Relaxed structures: W4Se3Te5

Biaxial strain was applied to W4Se3Te5 in the (001) plane. Positive strain is tensile. Indices refer to the conventional cell of the ordered crystal (Pm). The atoms and the rest of the lattice relaxed, so that the only stress is the imposed one.

W4Se3Te5 (Pm), relaxed in r2SCAN+D3(BJ) (VASP):
{"group": "Pm", "cell": {"a": 6.128, "b": 3.425, "c": 13.793, "beta": 91.08}, "sites": [["Se", "1a", 0.849, 0, 0.3414], ["Se", "1b", 0.3468, 0.5, 0.3853], ["Se", "1b", 0.8087, 0.5, 0.0972], ["Te", "1a", 0.2036, 0, 0.5884], ["Te", "1a", 0.3157, 0, 0.1572], ["Te", "1a", 0.6473, 0, 0.8937], ["Te", "1b", 0.1397, 0.5, 0.8552], ["Te", "1b", 0.6973, 0.5, 0.6272], ["W", "1a", 0.0411, 0, 0.9995], ["W", "1a", 0.5879, 0, 0.4831], ["W", "1b", 0.4107, 0.5, 0.0124], ["W", "1b", 0.9523, 0.5, 0.469]]}

W4Se3Te5 (Pm), relaxed in PBE+D3(BJ) (GPAW):
{"group": "Pm", "cell": {"a": 6.109, "b": 3.399, "c": 13.281, "beta": 91.39}, "sites": [["Se", "1a", 0.8488, 0, 0.3348], ["Se", "1b", 0.3472, 0.5, 0.3823], ["Se", "1b", 0.8044, 0.5, 0.101], ["Te", "1a", 0.21, 0, 0.5931], ["Te", "1a", 0.3122, 0, 0.1634], ["Te", "1a", 0.6425, 0, 0.8889], ["Te", "1b", 0.1363, 0.5, 0.8482], ["Te", "1b", 0.7047, 0.5, 0.634], ["W", "1a", 0.0366, 0, 0.999], ["W", "1a", 0.5919, 0, 0.4835], ["W", "1b", 0.408, 0.5, 0.0126], ["W", "1b", 0.9574, 0.5, 0.4685]]}

W4Se3Te5 (Pm), relaxed in optB88-vdW (CP2K):
{"group": "Pm", "cell": {"a": 6.196, "b": 3.496, "c": 14.057, "beta": 90.62}, "sites": [["Se", "1a", 0.8414, 0, 0.3428], ["Se", "1b", 0.3388, 0.5, 0.3859], ["Se", "1b", 0.8207, 0.5, 0.096], ["Te", "1a", 0.1879, 0, 0.5878], ["Te", "1a", 0.3262, 0, 0.1563], ["Te", "1a", 0.6587, 0, 0.8942], ["Te", "1b", 0.1523, 0.5, 0.8547], ["Te", "1b", 0.6821, 0.5, 0.6277], ["W", "1a", 0.0542, 0, 0.9988], ["W", "1a", 0.5777, 0, 0.4837], ["W", "1b", 0.4203, 0.5, 0.0122], ["W", "1b", 0.9397, 0.5, 0.4694]]}

W4Se3Te5 (Pm), +0.5% biaxial strain in the (001) plane, relaxed in r2SCAN+D3(BJ) (VASP):
{"group": "Pm", "cell": {"a": 6.158, "b": 3.442, "c": 13.742, "beta": 91.17}, "sites": [["Se", "1a", 0.8514, 0, 0.3412], ["Se", "1b", 0.3496, 0.5, 0.3854], ["Se", "1b", 0.8065, 0.5, 0.097], ["Te", "1a", 0.2064, 0, 0.5881], ["Te", "1a", 0.3137, 0, 0.1574], ["Te", "1a", 0.644, 0, 0.8939], ["Te", "1b", 0.1364, 0.5, 0.8553], ["Te", "1b", 0.7002, 0.5, 0.6271], ["W", "1a", 0.0384, 0, 0.9997], ["W", "1a", 0.5908, 0, 0.4829], ["W", "1b", 0.4078, 0.5, 0.0126], ["W", "1b", 0.9547, 0.5, 0.4689]]}

W4Se3Te5 (Pm), +0.5% biaxial strain in the (001) plane, relaxed in PBE+D3(BJ) (GPAW):
{"group": "Pm", "cell": {"a": 6.139, "b": 3.416, "c": 13.225, "beta": 91.51}, "sites": [["Se", "1a", 0.8484, 0, 0.3346], ["Se", "1b", 0.3468, 0.5, 0.3826], ["Se", "1b", 0.8051, 0.5, 0.1008], ["Te", "1a", 0.2103, 0, 0.5929], ["Te", "1a", 0.3131, 0, 0.1637], ["Te", "1a", 0.6419, 0, 0.8891], ["Te", "1b", 0.1357, 0.5, 0.8481], ["Te", "1b", 0.7049, 0.5, 0.6341], ["W", "1a", 0.0369, 0, 0.999], ["W", "1a", 0.5921, 0, 0.4834], ["W", "1b", 0.4079, 0.5, 0.0127], ["W", "1b", 0.9569, 0.5, 0.4685]]}

W4Se3Te5 (Pm), +0.5% biaxial strain in the (001) plane, relaxed in optB88-vdW (CP2K):
{"group": "Pm", "cell": {"a": 6.228, "b": 3.514, "c": 13.991, "beta": 90.82}, "sites": [["Se", "1a", 0.8419, 0, 0.3424], ["Se", "1b", 0.3398, 0.5, 0.3859], ["Se", "1b", 0.8205, 0.5, 0.0961], ["Te", "1a", 0.1897, 0, 0.5875], ["Te", "1a", 0.3264, 0, 0.1567], ["Te", "1a", 0.6563, 0, 0.8945], ["Te", "1b", 0.1496, 0.5, 0.8547], ["Te", "1b", 0.6842, 0.5, 0.6277], ["W", "1a", 0.0529, 0, 0.999], ["W", "1a", 0.5792, 0, 0.4834], ["W", "1b", 0.4189, 0.5, 0.0124], ["W", "1b", 0.9406, 0.5, 0.4692]]}

W4Se3Te5 (Pm), +1% biaxial strain in the (001) plane, relaxed in r2SCAN+D3(BJ) (VASP):
{"group": "Pm", "cell": {"a": 6.188, "b": 3.459, "c": 13.679, "beta": 91.24}, "sites": [["Se", "1a", 0.8512, 0, 0.3408], ["Se", "1b", 0.3495, 0.5, 0.3854], ["Se", "1b", 0.8072, 0.5, 0.097], ["Te", "1a", 0.2063, 0, 0.5877], ["Te", "1a", 0.3144, 0, 0.1578], ["Te", "1a", 0.6436, 0, 0.8943], ["Te", "1b", 0.1361, 0.5, 0.8553], ["Te", "1b", 0.7002, 0.5, 0.627], ["W", "1a", 0.0386, 0, 0.9999], ["W", "1a", 0.5909, 0, 0.4826], ["W", "1b", 0.4078, 0.5, 0.0128], ["W", "1b", 0.9542, 0.5, 0.4687]]}

W4Se3Te5 (Pm), +1% biaxial strain in the (001) plane, relaxed in PBE+D3(BJ) (GPAW):
{"group": "Pm", "cell": {"a": 6.17, "b": 3.433, "c": 13.17, "beta": 91.62}, "sites": [["Se", "1a", 0.8482, 0, 0.3345], ["Se", "1b", 0.3466, 0.5, 0.3829], ["Se", "1b", 0.8057, 0.5, 0.1005], ["Te", "1a", 0.2105, 0, 0.5926], ["Te", "1a", 0.3139, 0, 0.1638], ["Te", "1a", 0.6413, 0, 0.8894], ["Te", "1b", 0.1351, 0.5, 0.8479], ["Te", "1b", 0.7051, 0.5, 0.6343], ["W", "1a", 0.037, 0, 0.9989], ["W", "1a", 0.5923, 0, 0.4834], ["W", "1b", 0.4077, 0.5, 0.0127], ["W", "1b", 0.9565, 0.5, 0.4686]]}

W4Se3Te5 (Pm), +1% biaxial strain in the (001) plane, relaxed in optB88-vdW (CP2K):
{"group": "Pm", "cell": {"a": 6.259, "b": 3.531, "c": 13.928, "beta": 90.96}, "sites": [["Se", "1a", 0.8418, 0, 0.3421], ["Se", "1b", 0.34, 0.5, 0.3859], ["Se", "1b", 0.8211, 0.5, 0.0962], ["Te", "1a", 0.1902, 0, 0.5872], ["Te", "1a", 0.3272, 0, 0.1571], ["Te", "1a", 0.6551, 0, 0.8948], ["Te", "1b", 0.1484, 0.5, 0.8547], ["Te", "1b", 0.6849, 0.5, 0.6277], ["W", "1a", 0.0526, 0, 0.9992], ["W", "1a", 0.5796, 0, 0.4831], ["W", "1b", 0.4186, 0.5, 0.0126], ["W", "1b", 0.9405, 0.5, 0.469]]}

W4Se3Te5 (Pm), +1.5% biaxial strain in the (001) plane, relaxed in r2SCAN+D3(BJ) (VASP):
{"group": "Pm", "cell": {"a": 6.219, "b": 3.476, "c": 13.621, "beta": 91.24}, "sites": [["Se", "1a", 0.8497, 0, 0.3405], ["Se", "1b", 0.348, 0.5, 0.3854], ["Se", "1b", 0.8093, 0.5, 0.097], ["Te", "1a", 0.2042, 0, 0.5874], ["Te", "1a", 0.3164, 0, 0.1581], ["Te", "1a", 0.6452, 0, 0.8946], ["Te", "1b", 0.1378, 0.5, 0.8554], ["Te", "1b", 0.6982, 0.5, 0.627], ["W", "1a", 0.0405, 0, 0.0001], ["W", "1a", 0.5892, 0, 0.4824], ["W", "1b", 0.4095, 0.5, 0.013], ["W", "1b", 0.9521, 0.5, 0.4685]]}

W4Se3Te5 (Pm), +1.5% biaxial strain in the (001) plane, relaxed in PBE+D3(BJ) (GPAW):
{"group": "Pm", "cell": {"a": 6.2, "b": 3.45, "c": 13.118, "beta": 91.64}, "sites": [["Se", "1a", 0.8491, 0, 0.3343], ["Se", "1b", 0.3475, 0.5, 0.3831], ["Se", "1b", 0.8052, 0.5, 0.1003], ["Te", "1a", 0.2112, 0, 0.5923], ["Te", "1a", 0.3133, 0, 0.164], ["Te", "1a", 0.6405, 0, 0.8897], ["Te", "1b", 0.1342, 0.5, 0.8479], ["Te", "1b", 0.7055, 0.5, 0.6343], ["W", "1a", 0.0362, 0, 0.999], ["W", "1a", 0.5933, 0, 0.4833], ["W", "1b", 0.4069, 0.5, 0.0128], ["W", "1b", 0.9571, 0.5, 0.4685]]}

W4Se3Te5 (Pm), +1.5% biaxial strain in the (001) plane, relaxed in optB88-vdW (CP2K):
{"group": "Pm", "cell": {"a": 6.29, "b": 3.549, "c": 13.864, "beta": 91.19}, "sites": [["Se", "1a", 0.8417, 0, 0.3419], ["Se", "1b", 0.3403, 0.5, 0.386], ["Se", "1b", 0.8217, 0.5, 0.0961], ["Te", "1a", 0.1912, 0, 0.587], ["Te", "1a", 0.3281, 0, 0.1573], ["Te", "1a", 0.6533, 0, 0.8949], ["Te", "1b", 0.1463, 0.5, 0.8545], ["Te", "1b", 0.6865, 0.5, 0.6278], ["W", "1a", 0.0519, 0, 0.9993], ["W", "1a", 0.5804, 0, 0.483], ["W", "1b", 0.4179, 0.5, 0.0126], ["W", "1b", 0.9407, 0.5, 0.469]]}

W4Se3Te5 (Pm), +1.5% biaxial strain in the (001) plane, other dimensions held, relaxed in r2SCAN+D3(BJ) (VASP):
{"group": "Pm", "cell": {"a": 6.219, "b": 3.476, "c": 13.802, "beta": 91.07}, "sites": [["Se", "1a", 0.8509, 0, 0.3427], ["Se", "1b", 0.3489, 0.5, 0.3865], ["Se", "1b", 0.8089, 0.5, 0.0957], ["Te", "1a", 0.2034, 0, 0.5866], ["Te", "1a", 0.3155, 0, 0.156], ["Te", "1a", 0.646, 0, 0.8955], ["Te", "1b", 0.1386, 0.5, 0.8568], ["Te", "1b", 0.6971, 0.5, 0.6256], ["W", "1a", 0.0405, 0, 0.9998], ["W", "1a", 0.589, 0, 0.4827], ["W", "1b", 0.4093, 0.5, 0.0125], ["W", "1b", 0.9521, 0.5, 0.4691]]}

W4Se3Te5 (Pm), +1.5% biaxial strain in the (001) plane, other dimensions held, relaxed in PBE+D3(BJ) (GPAW):
{"group": "Pm", "cell": {"a": 6.2, "b": 3.45, "c": 13.282, "beta": 91.43}, "sites": [["Se", "1a", 0.8483, 0, 0.3354], ["Se", "1b", 0.3465, 0.5, 0.3833], ["Se", "1b", 0.8064, 0.5, 0.0999], ["Te", "1a", 0.2083, 0, 0.5908], ["Te", "1a", 0.3142, 0, 0.1629], ["Te", "1a", 0.6435, 0, 0.8912], ["Te", "1b", 0.1366, 0.5, 0.8502], ["Te", "1b", 0.7029, 0.5, 0.6321], ["W", "1a", 0.0383, 0, 0.9997], ["W", "1a", 0.5912, 0, 0.4827], ["W", "1b", 0.4087, 0.5, 0.0133], ["W", "1b", 0.9552, 0.5, 0.468]]}

W4Se3Te5 (Pm), +1.5% biaxial strain in the (001) plane, other dimensions held, relaxed in optB88-vdW (CP2K):
{"group": "Pm", "cell": {"a": 6.29, "b": 3.549, "c": 14.061, "beta": 90.81}, "sites": [["Se", "1a", 0.8431, 0, 0.3437], ["Se", "1b", 0.3414, 0.5, 0.3866], ["Se", "1b", 0.8213, 0.5, 0.0951], ["Te", "1a", 0.1888, 0, 0.5856], ["Te", "1a", 0.3268, 0, 0.1556], ["Te", "1a", 0.6556, 0, 0.8964], ["Te", "1b", 0.149, 0.5, 0.8566], ["Te", "1b", 0.6834, 0.5, 0.6258], ["W", "1a", 0.0529, 0, 0.9995], ["W", "1a", 0.5795, 0, 0.4829], ["W", "1b", 0.4183, 0.5, 0.0127], ["W", "1b", 0.9399, 0.5, 0.4691]]}
